Trigonal Mg4Sn2SiGeO12 from first principles

This crystal was modelled from Zn2SnGeO6 (R3; itself made from ZnSnO3 by substitution) by replacing 50% of the Ge by Si in an ordered pattern, then replacing Zn by Mg.

Structure relaxed by PBE in a DFT program. Relaxed separately: the machine-learned potential MACE-MPA-0 and r2SCAN+rVV10.

Computing times, on virtual CPUs of a shared Intel Xeon (Granite Rapids) server
Method | k-points | One run
PBE | 4×4×4 | 1.9 min on 1 CPU
r2SCAN+rVV10 | 4×4×4 | 48 s on 1 CPU
MACE-MPA-0 | n/a | under 1 s on 1 CPU
One run is the wall time to compute the 20-atom cell from scratch, at fixed geometry with those k-points, plus any analysis of its bands, orbitals and charges, which differs between methods.

data_Mg4Sn2SiGeO12
_symmetry_space_group_name_H-M 'R3'
_symmetry_Int_Tables_number 146
_cell_length_a 5.137
_cell_length_b 5.137
_cell_length_c 27.305
_cell_angle_alpha 90
_cell_angle_beta 90
_cell_angle_gamma 120
loop_
_atom_site_label
_atom_site_fract_x
_atom_site_fract_y
_atom_site_fract_z
O1 0.3232 0.286 0.2814
O2 0.0068 0.6359 0.1168
O3 0.0126 0.2877 0.2043
O4 0.3725 0.0481 0.0349
Mg1 0 0 0.1457
Mg2 0 0 0.6432
Mg3 0 0 0.3966
Mg4 0 0 0.8963
Si1 0 0 0.2494
Ge1 0 0 0.7498
Sn1 0 0 0.0006
Sn2 0 0 0.5035

At 0 K, MACE-MPA-0 finds no imaginary vibration in a supercell of 80 atoms.

Property | PBE | MACE-MPA-0 | r2SCAN+rVV10
Band gap (eV) | 2.61 | n/a | 3.70
Formation energy (eV/atom) | −2.159 | −2.332 | −2.489
Volume per atom (Å³) | 10.40 | 10.39 | 9.95
Bulk modulus (GPa) | n/a | 182 | n/a
Harmonic-mean electron mass (m_e) | 0.339 | n/a | 0.366

In PBE the gap is indirect; the valence edge is mainly O p; the conduction edge is mainly O s, O p and Sn s.